Relaxed structures: Hf2PdSi2

In Hf2PdSi2, one Hf atom in 12 was replaced by Ti or Zr. All runs used one cell of 30 atoms, in which the atoms and the lattice relaxed.

Hf2PdSi2 (P4/mbm), relaxed in SG4 (VASP):
{"group": "P4/mbm", "cell": {"a": 6.366, "c": 3.987}, "sites": [["Hf", "4g", 0.172, 0.672, 0], ["Pd", "2b", 0, 0, 0.5], ["Si", "4h", 0.1297, 0.3703, 0.5]]}

Ti substituting for Hf in Hf2PdSi2 (P4/mbm), 1 in 12, relaxed in r2SCAN (VASP):
{"group": "Amm2", "cell": {"a": 11.952, "b": 9.063, "c": 9.0}, "sites": [["Hf", "2a", 0, 0, 0.3294], ["Hf", "4c", 0.331, 0, 0.3284], ["Hf", "4c", 0.3343, 0, 0.6722], ["Hf", "4d", 0, 0.1732, 0.9991], ["Hf", "8f", 0.3321, 0.1721, 0.9995], ["Pd", "4e", 0.5, 0.2496, 0.2497], ["Pd", "8f", 0.166, 0.249, 0.2506], ["Si", "2b", 0.5, 0, 0.1303], ["Si", "2b", 0.5, 0, 0.8719], ["Si", "4c", 0.1632, 0, 0.8657], ["Si", "4c", 0.1653, 0, 0.1267], ["Si", "4e", 0.5, 0.1291, 0.499], ["Si", "8f", 0.1645, 0.1278, 0.5038], ["Ti", "2a", 0, 0, 0.6712]]}

Ti substituting for Hf in Hf2PdSi2 (P4/mbm), 1 in 12, relaxed in PBEsol (VASP):
{"group": "Amm2", "cell": {"a": 11.919, "b": 9.017, "c": 8.949}, "sites": [["Hf", "2a", 0, 0, 0.3301], ["Hf", "4c", 0.3309, 0, 0.3287], ["Hf", "4c", 0.3343, 0, 0.6719], ["Hf", "4d", 0, 0.1726, 0.9991], ["Hf", "8f", 0.3319, 0.1718, 0.9994], ["Pd", "4e", 0.5, 0.2496, 0.2496], ["Pd", "8f", 0.1653, 0.2488, 0.2508], ["Si", "2b", 0.5, 0, 0.1314], ["Si", "2b", 0.5, 0, 0.871], ["Si", "4c", 0.163, 0, 0.8643], ["Si", "4c", 0.1653, 0, 0.1275], ["Si", "4e", 0.5, 0.13, 0.499], ["Si", "8f", 0.1645, 0.1287, 0.504], ["Ti", "2a", 0, 0, 0.6702]]}

Ti substituting for Hf in Hf2PdSi2 (P4/mbm), 1 in 12, relaxed in SG4 (VASP):
{"group": "Amm2", "cell": {"a": 11.921, "b": 9.016, "c": 8.949}, "sites": [["Hf", "2a", 0, 0, 0.3298], ["Hf", "4c", 0.3309, 0, 0.3287], ["Hf", "4c", 0.3343, 0, 0.6719], ["Hf", "4d", 0, 0.1728, 0.9991], ["Hf", "8f", 0.332, 0.1718, 0.9994], ["Pd", "4e", 0.5, 0.2497, 0.2496], ["Pd", "8f", 0.1657, 0.2489, 0.2508], ["Si", "2b", 0.5, 0, 0.1313], ["Si", "2b", 0.5, 0, 0.8711], ["Si", "4c", 0.163, 0, 0.8644], ["Si", "4c", 0.1652, 0, 0.1274], ["Si", "4e", 0.5, 0.1299, 0.4989], ["Si", "8f", 0.1644, 0.1286, 0.504], ["Ti", "2a", 0, 0, 0.6706]]}

Zr substituting for Hf in Hf2PdSi2 (P4/mbm), 1 in 12, relaxed in r2SCAN (VASP):
{"group": "Amm2", "cell": {"a": 12.007, "b": 9.055, "c": 9.064}, "sites": [["Hf", "2a", 0, 0, 0.3269], ["Hf", "4c", 0.333, 0, 0.6723], ["Hf", "4c", 0.334, 0, 0.3277], ["Hf", "4d", 0, 0.1721, 0.0005], ["Hf", "8f", 0.3338, 0.1722, 0], ["Pd", "4e", 0.5, 0.2498, 0.7499], ["Pd", "8f", 0.1678, 0.2493, 0.2501], ["Si", "2b", 0.5, 0, 0.1286], ["Si", "2b", 0.5, 0, 0.8708], ["Si", "4c", 0.1672, 0, 0.1292], ["Si", "4c", 0.1673, 0, 0.8718], ["Si", "4e", 0.5, 0.1288, 0.5002], ["Si", "8f", 0.1672, 0.1292, 0.4994], ["Zr", "2a", 0, 0, 0.6722]]}

Zr substituting for Hf in Hf2PdSi2 (P4/mbm), 1 in 12, relaxed in PBEsol (VASP):
{"group": "Amm2", "cell": {"a": 11.976, "b": 9.003, "c": 9.009}, "sites": [["Hf", "2a", 0, 0, 0.3273], ["Hf", "4c", 0.333, 0, 0.6718], ["Hf", "4c", 0.3339, 0, 0.3281], ["Hf", "4d", 0, 0.1717, 0.0005], ["Hf", "8f", 0.3337, 0.1718, 0], ["Pd", "4e", 0.5, 0.2498, 0.7499], ["Pd", "8f", 0.1677, 0.2494, 0.2501], ["Si", "2b", 0.5, 0, 0.1297], ["Si", "2b", 0.5, 0, 0.8698], ["Si", "4c", 0.1671, 0, 0.8706], ["Si", "4c", 0.1671, 0, 0.13], ["Si", "4e", 0.5, 0.1298, 0.5001], ["Si", "8f", 0.1671, 0.1301, 0.4996], ["Zr", "2a", 0, 0, 0.6718]]}

Zr substituting for Hf in Hf2PdSi2 (P4/mbm), 1 in 12, relaxed in SG4 (VASP):
{"group": "Amm2", "cell": {"a": 11.974, "b": 9.006, "c": 9.011}, "sites": [["Hf", "2a", 0, 0, 0.3273], ["Hf", "4c", 0.3331, 0, 0.6719], ["Hf", "4c", 0.3338, 0, 0.328], ["Hf", "4d", 0, 0.1718, 0.0004], ["Hf", "8f", 0.3337, 0.1719, 0], ["Pd", "4e", 0.5, 0.2499, 0.7499], ["Pd", "8f", 0.1677, 0.2494, 0.2502], ["Si", "2b", 0.5, 0, 0.1295], ["Si", "2b", 0.5, 0, 0.87], ["Si", "4c", 0.167, 0, 0.8707], ["Si", "4c", 0.1671, 0, 0.1299], ["Si", "4e", 0.5, 0.1297, 0.5001], ["Si", "8f", 0.167, 0.1299, 0.4997], ["Zr", "2a", 0, 0, 0.6719]]}
